Relaxed structures: KZnF3

The amount of Ga in KZnF3 was varied, by putting it in place of one Zn atom in cells of 40 and 20 atoms. In each cell the atoms and the lattice relaxed.

Ga substituting for Zn in KZnF3 (Pm-3m), 12.5% Ga, spin-polarized, relaxed in r2SCAN (VASP):
{"group": "Pm-3m", "cell": {"a": 8.144}, "sites": [["F", "6e", 0, 0, 0.2475], ["F", "6f", 0.2506, 0.5, 0.5], ["F", "12h", 0, 0.2502, 0.5], ["Ga", "1a", 0, 0, 0], ["K", "8g", 0.2534, 0.2534, 0.2534], ["Zn", "1b", 0.5, 0.5, 0.5], ["Zn", "3c", 0, 0.5, 0.5], ["Zn", "3d", 0, 0, 0.5]]}

Ga substituting for Zn in KZnF3 (Pm-3m), 12.5% Ga, spin-polarized, relaxed in PBEsol (GPAW):
{"group": "Pm-3m", "cell": {"a": 8.146}, "sites": [["F", "6e", 0, 0, 0.2471], ["F", "6f", 0.2506, 0.5, 0.5], ["F", "12h", 0, 0.25, 0.5], ["Ga", "1a", 0, 0, 0], ["K", "8g", 0.2538, 0.2538, 0.2538], ["Zn", "1b", 0.5, 0.5, 0.5], ["Zn", "3c", 0, 0.5, 0.5], ["Zn", "3d", 0, 0, 0.5]]}

Ga substituting for Zn in KZnF3 (Pm-3m), 25% Ga, spin-polarized, relaxed in r2SCAN (VASP):
{"group": "Im-3m", "cell": {"a": 8.187}, "sites": [["F", "12d", 0, 0.25, 0.5], ["F", "12e", 0, 0, 0.2515], ["Ga", "2a", 0, 0, 0], ["K", "8c", 0.25, 0.25, 0.25], ["Zn", "6b", 0, 0, 0.5]]}

Ga substituting for Zn in KZnF3 (Pm-3m), 25% Ga, spin-polarized, relaxed in PBEsol (GPAW):
{"group": "Im-3m", "cell": {"a": 8.188}, "sites": [["F", "12d", 0, 0.25, 0.5], ["F", "12e", 0, 0, 0.25], ["Ga", "2a", 0, 0, 0], ["K", "8c", 0.25, 0.25, 0.25], ["Zn", "6b", 0, 0, 0.5]]}
